Relaxed structures: InGaAsSb

The amount of Pb in InGaAsSb was varied, by putting it in place of one Ga atom in cells of 32 and 16 atoms. In each cell the atoms and the lattice relaxed.

InGaAsSb (P-4m2), relaxed in vdW-DF2 (VASP):
{"group": "P-4m2", "cell": {"a": 4.522, "c": 12.846}, "sites": [["As", "1b", 0.5, 0.5, 0], ["As", "1c", 0.5, 0.5, 0.5], ["Ga", "2g", 0, 0.5, 0.8904], ["In", "2g", 0, 0.5, 0.3754], ["Sb", "2e", 0, 0, 0.2334]]}

InGaAsSb (P-4m2), relaxed in r2SCAN+SOC (our DFT code):
{"group": "P-4m2", "cell": {"a": 4.321, "c": 12.302}, "sites": [["As", "1b", 0.5, 0.5, 0], ["As", "1c", 0.5, 0.5, 0.5], ["Ga", "2g", 0, 0.5, 0.8913], ["In", "2g", 0, 0.5, 0.3755], ["Sb", "2e", 0, 0, 0.2324]]}

InGaAsSb (P-4m2), relaxed in HSE06 (our DFT code):
{"group": "P-4m2", "cell": {"a": 4.319, "c": 12.232}, "sites": [["As", "1b", 0.5, 0.5, 0], ["As", "1c", 0.5, 0.5, 0.5], ["Ga", "2g", 0, 0.5, 0.8903], ["In", "2g", 0, 0.5, 0.3752], ["Sb", "2e", 0, 0, 0.2332]]}

InGaAsSb (P-4m2), relaxed in LDA (CP2K):
{"group": "P-4m2", "cell": {"a": 4.276, "c": 12.143}, "sites": [["As", "1b", 0.5, 0.5, 0], ["As", "1c", 0.5, 0.5, 0.5], ["Ga", "2g", 0, 0.5, 0.8912], ["In", "2g", 0, 0.5, 0.3752], ["Sb", "2e", 0, 0, 0.2324]]}

Pb substituting for Ga in InGaAsSb (P-4m2), 12.5% Pb, relaxed in r2SCAN (our DFT code):
32
Lattice="0 8.7598 0 -8.7131 0 0 -4.3565 4.3799 12.3366" pbc="T T T"
As -2.178 2.205 0.007
As -2.178 6.555 0.007
Ga -6.535 4.38 1.35
Ga -2.178 4.38 1.34
Pb -6.535 8.76 1.272
Ga -2.178 8.76 1.327
Sb -8.716 4.38 2.856
Sb -4.354 4.38 2.856
Sb -8.857 8.76 3.015
Sb -4.213 8.76 3.015
In -8.735 2.249 4.673
In -4.334 2.249 4.673
In -8.735 6.511 4.673
In -4.334 6.511 4.673
As -10.891 2.223 6.226
As -6.535 2.226 6.162
As -10.891 6.537 6.226
As -6.535 6.533 6.162
In -6.535 8.76 7.608
In -6.535 4.38 7.742
In -10.891 8.76 7.703
In -10.891 4.38 7.773
Sb -8.669 8.76 9.396
Sb -4.4 8.76 9.396
Sb -8.709 4.38 9.512
Sb -4.36 4.38 9.512
Ga -8.672 6.616 10.956
Ga -4.398 6.616 10.956
Ga -8.672 10.903 10.956
Ga -4.398 10.903 10.956
As -10.891 6.789 12.202
As -10.891 10.73 12.202

Pb substituting for Ga in InGaAsSb (P-4m2), 12.5% Pb, relaxed in PBEsol (our DFT code):
32
Lattice="0 8.7135 0 -8.7001 0 0 -4.3501 4.3568 12.2761" pbc="T T T"
Ga -6.525 4.357 1.32
Ga -2.175 4.357 1.335
Pb -6.525 8.714 1.348
Ga -2.175 8.714 1.278
Sb -8.696 4.357 2.832
Sb -4.354 4.357 2.832
Sb -8.889 8.714 3.01
Sb -4.161 8.714 3.01
In -8.721 2.245 4.653
In -4.329 2.245 4.653
In -8.721 6.469 4.653
In -4.329 6.469 4.653
As -6.525 2.204 6.131
As -6.525 6.51 6.131
As -10.875 2.216 6.192
As -10.875 6.498 6.192
In -6.525 8.714 7.597
In -10.875 4.357 7.74
In -6.525 4.357 7.689
In -10.875 8.714 7.656
Sb -8.673 8.714 9.359
Sb -4.377 8.714 9.359
Sb -8.69 4.357 9.452
Sb -4.361 4.357 9.452
Ga -8.66 6.57 10.904
Ga -4.391 6.57 10.904
Ga -8.66 10.858 10.904
Ga -4.391 10.858 10.904
As -10.875 6.708 12.14
As -10.875 10.719 12.14
As -6.525 6.556 12.274
As -6.525 10.871 12.274

Pb substituting for Ga in InGaAsSb (P-4m2), 12.5% Pb, relaxed in vdW-DF2 (VASP):
32
Lattice="0 9.1441 0 -9.1448 0 0 -4.5724 4.5721 12.8837" pbc="T T T"
Ga -6.859 4.572 1.396
Ga -2.286 4.572 1.421
Pb -6.859 9.144 1.437
Ga -2.286 9.144 1.362
Sb -9.138 4.572 2.99
Sb -4.579 4.572 2.99
Sb -9.332 9.144 3.167
Sb -4.386 9.144 3.167
In -9.161 2.351 4.884
In -4.557 2.351 4.884
In -9.161 6.793 4.884
In -4.557 6.793 4.884
As -6.859 2.307 6.441
As -6.859 6.838 6.441
As -11.431 2.32 6.49
As -11.431 6.824 6.49
In -11.431 9.144 8.037
In -6.859 9.144 7.989
In -11.431 4.572 8.108
In -6.859 4.572 8.069
Sb -9.12 9.144 9.812
Sb -4.597 9.144 9.812
Sb -9.138 4.572 9.892
Sb -4.579 4.572 9.892
Ga -9.098 6.889 11.427
Ga -4.619 6.889 11.427
Ga -9.098 11.4 11.427
Ga -4.619 11.4 11.427
As -11.431 7.025 12.748
As -11.431 11.263 12.748
As -6.859 6.879 12.882
As -6.859 11.409 12.882

Pb substituting for Ga in InGaAsSb (P-4m2), 12.5% Pb, relaxed in r2SCAN+SOC (our DFT code):
32
Lattice="0 8.7589 0 -8.7084 0 0 -4.3542 4.3794 12.3361" pbc="T T T"
As -2.177 2.205 0.005
As -2.177 6.554 0.005
Ga -6.531 4.379 1.347
Ga -2.177 4.379 1.34
Pb -6.531 8.759 1.282
Ga -2.177 8.759 1.321
Sb -8.711 4.379 2.856
Sb -4.352 4.379 2.856
Sb -8.855 8.759 3.014
Sb -4.208 8.759 3.014
In -8.73 2.249 4.672
In -4.333 2.249 4.672
In -8.73 6.51 4.672
In -4.333 6.51 4.672
As -10.886 2.222 6.225
As -6.531 2.225 6.162
As -10.886 6.537 6.225
As -6.531 6.534 6.162
In -6.531 8.759 7.61
In -6.531 4.379 7.741
In -10.886 8.759 7.701
In -10.886 4.379 7.771
Sb -8.667 8.759 9.397
Sb -4.396 8.759 9.397
Sb -8.705 4.379 9.51
Sb -4.358 4.379 9.51
Ga -8.669 6.614 10.956
Ga -4.394 6.614 10.956
Ga -8.669 10.903 10.956
Ga -4.394 10.903 10.956
As -10.886 6.783 12.206
As -10.886 10.735 12.206

Pb substituting for Ga in InGaAsSb (P-4m2), 12.5% Pb, relaxed in HSE06 (our DFT code):
32
Lattice="0 8.747 0 -8.7058 0 0 -4.3529 4.3735 12.3768" pbc="T T T"
As -2.176 2.206 0.001
As -2.176 6.541 0.001
Ga -6.529 4.374 1.341
Pb -6.529 8.747 1.343
Ga -2.176 8.747 1.31
Ga -2.176 4.374 1.355
Sb -8.704 4.374 2.872
Sb -4.355 4.374 2.872
Sb -8.881 8.747 3.037
Sb -4.177 8.747 3.037
In -8.733 2.247 4.69
In -4.326 2.247 4.69
In -8.733 6.5 4.69
In -4.326 6.5 4.69
As -6.529 2.216 6.175
As -6.529 6.531 6.175
As -10.882 2.225 6.25
As -10.882 6.523 6.25
In -6.529 8.747 7.64
In -6.529 4.374 7.749
In -10.882 8.747 7.723
In -10.882 4.374 7.804
Sb -8.668 8.747 9.423
Sb -4.391 8.747 9.423
Sb -8.695 4.374 9.527
Sb -4.364 4.374 9.527
Ga -8.668 6.601 10.984
Ga -4.391 6.601 10.984
Ga -8.668 10.893 10.984
Ga -4.391 10.893 10.984
As -10.882 6.746 12.248
As -10.882 10.748 12.248

Pb substituting for Ga in InGaAsSb (P-4m2), 12.5% Pb, relaxed in LDA (CP2K):
32
Lattice="0 8.6557 0 -8.6177 0 0 -4.3089 4.3278 12.1649" pbc="T T T"
As -2.154 2.178 0.002
As -2.154 6.478 0.002
Ga -6.463 4.328 1.337
Ga -2.154 4.328 1.319
Pb -6.463 8.656 1.286
Ga -2.154 8.656 1.291
Sb -8.622 4.328 2.817
Sb -4.304 4.328 2.817
Sb -8.754 8.656 2.959
Sb -4.173 8.656 2.959
In -8.631 2.22 4.601
In -4.296 2.22 4.601
In -8.631 6.436 4.601
In -4.296 6.436 4.601
As -10.772 2.189 6.126
As -6.463 2.191 6.084
As -10.772 6.467 6.126
As -6.463 6.465 6.084
In -6.463 8.656 7.534
In -6.463 4.328 7.631
In -10.772 8.656 7.596
In -10.772 4.328 7.65
Sb -8.589 8.656 9.282
Sb -4.337 8.656 9.282
Sb -8.616 4.328 9.364
Sb -4.311 4.328 9.364
Ga -8.58 6.524 10.804
Ga -4.346 6.524 10.804
Ga -8.58 10.788 10.804
Ga -4.346 10.788 10.804
As -10.772 6.668 12.051
As -10.772 10.643 12.051

Pb substituting for Ga in InGaAsSb (P-4m2), 25% Pb, relaxed in r2SCAN (our DFT code):
16
Lattice="-4.3788 4.449 0 4.3788 4.449 0 0 -4.449 -12.3864" pbc="T T T"
Pb -2.189 0 -11.1
Ga 2.189 0 -11.069
Sb 0.159 0 -9.363
Sb -0.159 4.449 -9.363
In 0 -2.225 -7.654
In 0 2.225 -7.654
As -2.189 2.17 -6.137
As 2.189 2.279 -6.137
In -2.189 4.449 -4.736
In 2.189 4.449 -4.564
Sb 0.068 0 -2.909
Sb -0.068 4.449 -2.909
Ga 0 2.225 -1.428
Ga 0 6.674 -1.428
As 2.189 2.432 -0.128
As 2.189 6.466 -0.128

Pb substituting for Ga in InGaAsSb (P-4m2), 25% Pb, relaxed in PBEsol (our DFT code):
16
Lattice="-4.3766 4.3989 0 4.3766 4.3989 0 0 -4.3989 -12.3683" pbc="T T T"
Ga 2.188 0 -11.12
Pb -2.188 0 -10.98
Sb 0.23 0 -9.348
Sb -0.23 4.399 -9.348
In 0 -2.199 -7.634
In 0 2.199 -7.634
As -2.188 2.136 -6.131
As 2.188 2.263 -6.131
In -2.188 4.399 -4.729
In 2.188 4.399 -4.547
Sb 0.064 0 -2.913
Sb -0.064 4.399 -2.913
Ga 0 2.199 -1.427
Ga 0 6.598 -1.427
As 2.188 2.352 -0.148
As 2.188 6.446 -0.148

Pb substituting for Ga in InGaAsSb (P-4m2), 25% Pb, relaxed in vdW-DF2 (VASP):
16
Lattice="-4.596 4.6178 0 4.596 4.6178 0 0 -4.6178 -13.0262" pbc="T T T"
Ga 2.298 0 -11.668
Pb -2.298 0 -11.57
Sb 0.199 0 -9.838
Sb -0.199 4.618 -9.838
In 0 -2.309 -8.041
In 0 2.309 -8.041
As -2.298 2.256 -6.462
As 2.298 2.361 -6.462
In -2.298 4.618 -4.962
In 2.298 4.618 -4.814
Sb 0.056 0 -3.088
Sb -0.056 4.618 -3.088
Ga 0 2.309 -1.522
Ga 0 6.927 -1.522
As 2.298 2.465 -0.135
As 2.298 6.771 -0.135

Pb substituting for Ga in InGaAsSb (P-4m2), 25% Pb, relaxed in r2SCAN+SOC (our DFT code):
16
Lattice="-4.3755 4.4502 0 4.3755 4.4502 0 0 -4.4502 -12.379" pbc="T T T"
Pb -2.188 0 -11.088
Ga 2.188 0 -11.068
Sb 0.158 0 -9.359
Sb -0.158 4.45 -9.359
In 0 -2.225 -7.651
In 0 2.225 -7.651
As -2.188 2.172 -6.134
As 2.188 2.278 -6.134
In -2.188 4.45 -4.732
In 2.188 4.45 -4.564
Sb 0.067 0 -2.906
Sb -0.067 4.45 -2.906
Ga 0 2.225 -1.426
Ga 0 6.675 -1.426
As 2.188 2.429 -0.125
As 2.188 6.472 -0.125

Pb substituting for Ga in InGaAsSb (P-4m2), 25% Pb, relaxed in HSE06 (our DFT code):
16
Lattice="-4.379 4.4436 0 4.379 4.4436 0 0 -4.4436 -12.4044" pbc="T T T"
Pb -2.189 0 -11.091
Ga 2.189 0 -11.089
Sb 0.163 0 -9.372
Sb -0.163 4.444 -9.372
In 0 -2.222 -7.665
In 0 2.222 -7.665
As -2.189 2.17 -6.149
As 2.189 2.274 -6.149
In -2.189 4.444 -4.74
In 2.189 4.444 -4.578
Sb 0.063 0 -2.922
Sb -0.063 4.444 -2.922
Ga 0 2.222 -1.436
Ga 0 6.665 -1.436
As 2.189 2.412 -0.123
As 2.189 6.475 -0.123

Pb substituting for Ga in InGaAsSb (P-4m2), 25% Pb, relaxed in LDA (CP2K):
16
Lattice="-4.3263 4.3868 0 4.3263 4.3868 0 0 -4.3868 -12.2066" pbc="T T T"
Pb -2.163 0 -10.938
Ga 2.163 0 -10.901
Sb 0.133 0 -9.244
Sb -0.133 4.387 -9.244
In 0 -2.193 -7.554
In 0 2.193 -7.554
As -2.163 2.148 -6.054
As 2.163 2.239 -6.054
In -2.163 4.387 -4.65
In 2.163 4.387 -4.506
Sb 0.057 0 -2.862
Sb -0.057 4.387 -2.862
Ga 0 2.193 -1.398
Ga 0 6.58 -1.398
As 2.163 2.374 -0.114
As 2.163 6.4 -0.114
